Relaxed structures: VW3N4

In VW3N4, every W atom was replaced by Nb, Mo or Ta. Each began in the structure of VW3N4, and the atoms and the lattice relaxed within its symmetry.

VW3N4 (P-6m2), relaxed in PBEsol:
{"group": "P-6m2", "cell": {"a": 2.819, "c": 11.226}, "sites": [["N", "2i", "2/3", "1/3", 0.1323], ["N", "2i", "2/3", "1/3", 0.383], ["V", "1b", 0, 0, 0.5], ["W", "1a", 0, 0, 0], ["W", "2g", 0, 0, 0.2577]]}

VW3N4 (P-6m2), relaxed in r2SCAN:
{"group": "P-6m2", "cell": {"a": 2.831, "c": 11.284}, "sites": [["N", "2i", "2/3", "1/3", 0.1327], ["N", "2i", "2/3", "1/3", 0.3823], ["V", "1b", 0, 0, 0.5], ["W", "1a", 0, 0, 0], ["W", "2g", 0, 0, 0.2578]]}

VNb3N4 (P-6m2), relaxed in PBEsol:
{"group": "P-6m2", "cell": {"a": 2.89, "c": 11.195}, "sites": [["N", "2i", "2/3", "1/3", 0.1281], ["N", "2i", "2/3", "1/3", 0.3852], ["Nb", "1a", 0, 0, 0], ["Nb", "2g", 0, 0, 0.2568], ["V", "1b", 0, 0, 0.5]]}

VNb3N4 (P-6m2), relaxed in r2SCAN:
{"group": "P-6m2", "cell": {"a": 2.908, "c": 11.268}, "sites": [["N", "2i", "2/3", "1/3", 0.1282], ["N", "2i", "2/3", "1/3", 0.3852], ["Nb", "1a", 0, 0, 0], ["Nb", "2g", 0, 0, 0.2568], ["V", "1b", 0, 0, 0.5]]}

VMo3N4 (P-6m2), relaxed in r2SCAN:
{"group": "P-6m2", "cell": {"a": 2.83, "c": 11.173}, "sites": [["Mo", "1a", 0, 0, 0], ["Mo", "2g", 0, 0, 0.2563], ["N", "2i", "2/3", "1/3", 0.1307], ["N", "2i", "2/3", "1/3", 0.3836], ["V", "1b", 0, 0, 0.5]]}

VNb3N4 (P-6m2), held on the lattice of VW3N4, relaxed in PBEsol:
{"group": "P-6m2", "cell": {"a": 2.819, "c": 11.226}, "sites": [["N", "2i", "2/3", "1/3", 0.1284], ["N", "2i", "2/3", "1/3", 0.3864], ["Nb", "1a", 0, 0, 0], ["Nb", "2g", 0, 0, 0.2571], ["V", "1b", 0, 0, 0.5]]}

VNb3N4 (P-6m2), held on the lattice of VW3N4, relaxed in r2SCAN:
{"group": "P-6m2", "cell": {"a": 2.831, "c": 11.284}, "sites": [["N", "2i", "2/3", "1/3", 0.1284], ["N", "2i", "2/3", "1/3", 0.3864], ["Nb", "1a", 0, 0, 0], ["Nb", "2g", 0, 0, 0.2571], ["V", "1b", 0, 0, 0.5]]}
